Relaxed structures: Si

One point defect at a time was put into pure Si: Si vacancy; C interstitial; H interstitial. The perfect cell has 32 atoms. Its lattice was held, and the atoms relaxed.

A neutral Si vacancy in Si (I41/amd), 32-atom cell, relaxed in PBEsol (Quantum ESPRESSO):
{"group": "I-4m2", "cell": {"a": 9.6, "c": 10.411}, "sites": [["Si", "2b", 0, 0, 0.5], ["Si", "2c", 0, 0.5, 0.25], ["Si", "2d", 0, 0.5, 0.75], ["Si", "4e", 0, 0, 0.2498], ["Si", "4f", 0, 0.5, 0.0014], ["Si", "8i", 0, 0.2424, 0.1793], ["Si", "8i", 0, 0.2491, 0.6846], ["Si", "8i", 0, 0.25, 0.4364], ["Si", "8i", 0, 0.2571, 0.938], ["Si", "16j", 0.2495, 0.2502, 0.874]]}

A neutral C interstitial in Si (I41/amd), 32-atom cell, relaxed in PBEsol (Quantum ESPRESSO):
33
Lattice="-4.7998 -4.7998 -5.2054 4.7998 -4.7998 5.2054 -4.7998 -4.7998 5.2054" pbc="T T T"
Si -4.784 -4.798 -5.119
Si -4.869 -7.269 -1.983
Si -2.398 -7.184 -1.388
Si -7.191 -7.192 -1.155
Si -2.399 -4.816 -0.684
Si -4.803 -4.838 0.033
Si -4.467 -7.238 0.418
Si -0.011 -7.168 0.625
Si -0.069 -2.469 0.681
Si -2.286 -7.207 1.321
Si -7.187 -7.344 1.463
Si -7.395 -9.795 1.952
Si -2.495 -9.607 1.961
C -5.366 -7.766 1.952
Si -2.402 -4.802 1.952
Si -4.944 -9.587 2.441
Si -0.001 -4.844 2.515
Si -0.121 -9.65 2.666
Si -0.029 -7.22 3.248
Si -4.769 -12.01 3.279
Si -4.838 -6.866 3.486
Si -2.438 -7.203 3.871
Si 2.277 -7.19 4.1
Si -2.388 -9.588 4.555
Si -2.416 -4.799 4.588
Si 2.449 -4.751 4.555
Si 0.01 -4.922 5.01
Si -4.792 -9.591 5.059
Si -0.021 -7.228 5.862
Si -2.45 -7.32 6.443
Si 2.356 -7.2 6.595
Si -2.407 -9.695 7.149
Si -0.007 -9.486 7.788

A neutral H interstitial in Si (I41/amd), 32-atom cell, relaxed in PBEsol (Quantum ESPRESSO):
33
Lattice="-4.7998 -4.7998 -5.2054 4.7998 -4.7998 5.2054 -4.7998 -4.7998 5.2054" pbc="T T T"
Si -4.791 -7.174 -1.952
Si -7.2 -7.227 -1.402
Si -2.4 -7.156 -1.327
Si -2.4 -4.762 -0.643
Si -4.811 -9.56 -0.016
Si -4.792 -7.166 0.65
Si -0.008 -7.166 0.65
Si -0.006 -2.365 0.632
Si -2.4 -7.173 1.255
Si -2.4 -4.77 1.94
Si -7.2 -9.85 1.984
Si -2.4 -9.573 1.977
H -7.2 -8.161 1.987
Si -4.814 -9.572 2.576
Si 0.014 -9.572 2.576
Si -0.026 -4.773 2.59
Si -4.832 -7.173 3.248
Si 0.032 -7.173 3.248
Si -4.808 -11.974 3.253
Si -2.4 -7.133 3.825
Si 2.4 -7.153 3.956
Si -2.4 -9.547 4.497
Si -2.4 -4.784 4.57
Si 2.4 -4.756 4.605
Si -4.788 -14.36 5.189
Si -4.788 -9.566 5.172
Si -0.012 -9.566 5.172
Si 0.006 -7.165 5.837
Si -2.4 -11.646 6.227
Si -2.4 -7.318 6.365
Si 2.4 -7.155 6.461
Si -2.4 -9.526 7.309
Si 0.026 -9.572 7.796
